Relaxed structures: Cr2Cl3Br3

Sheets with different numbers of (0001) layers were taken from layered Cr2Cl3Br3, stacked as in the bulk. Each sheet stands free in vacuum, and its atoms and in-plane lattice relaxed.

A sheet of Cr2Cl3Br3 (R3), 1 layer, spin-polarized, relaxed in rev-vdW-DF2 (VASP):
8
Lattice="6.1561 0 0 -3.078 5.3313 0 0 0 15.7606" pbc="T T F"
Cl 2.263 0 6.497
Cl -1.132 1.96 6.497
Cl 1.946 3.371 6.497
Cr 3.078 1.777 7.809
Cr 0 3.554 7.809
Br 4.046 0 9.265
Br 1.055 1.828 9.265
Br -2.023 3.504 9.265

A sheet of Cr2Cl3Br3 (R3), 2 layers, spin-polarized, relaxed in rev-vdW-DF2 (VASP):
16
Lattice="6.1522 0 0 -3.0761 5.328 0 0 0 21.6471" pbc="T T F"
Cl -1.128 1.958 6.472
Cl 1.945 3.372 6.472
Cl -0.816 5.326 6.472
Cr 3.076 1.776 7.782
Cr 0 3.552 7.787
Br 4.048 0.004 9.24
Br 1.055 1.821 9.24
Br 4.125 3.503 9.24
Cl -0.832 1.774 12.411
Cl 1.956 3.721 12.411
Cl -1.124 5.161 12.411
Cr 0 0 13.719
Cr 0 3.552 13.715
Br 0.966 1.777 15.175
Br -2.02 3.603 15.175
Br 1.054 5.275 15.175
